Relaxed structures: HfNbCrN3

The Nb and Hf atoms of HfNbCrN3 were arranged in different patterns on the sites that they share. All patterns used one cell of 12 atoms with 4 of these sites, and the atoms and the lattice relaxed.

HfNbCrN3 (C2), spin-polarized, relaxed in r2SCAN:
{"group": "C2", "cell": {"a": 5.385, "b": 9.333, "c": 3.084, "beta": 124.93}, "sites": [["Cr", "2a", 0, 0.3354, 0], ["Hf", "2a", 0, 0.6681, 0], ["N", "2b", 0, 0.1788, 0.5], ["N", "2b", 0, 0.4916, 0.5], ["N", "2b", 0, 0.8303, 0.5], ["Nb", "2a", 0, 0.9958, 0]]}

HfNbCrN3 (C2), spin-polarized, relaxed in PBEsol:
{"group": "C2", "cell": {"a": 5.335, "b": 9.185, "c": 3.063, "beta": 125.03}, "sites": [["Cr", "2a", 0, 0.6603, 0], ["Hf", "2a", 0, 0.3325, 0], ["N", "2b", 0, 0.169, 0.5], ["N", "2b", 0, 0.5093, 0.5], ["N", "2b", 0, 0.8231, 0.5], ["Nb", "2a", 0, 0.0058, 0]]}

HfNbCrN3 (C2/c), spin-polarized, relaxed in PBEsol:
{"group": "C2/c", "cell": {"a": 5.379, "b": 9.123, "c": 5.308, "beta": 109.59}, "sites": [["Cr", "4e", 0, 0.245, 0.25], ["Hf", "4e", 0, 0.4124, 0.75], ["N", "4c", 0.25, 0.25, 0], ["N", "8f", 0.2467, 0.4048, 0.496], ["Nb", "4e", 0, 0.0791, 0.75]]}
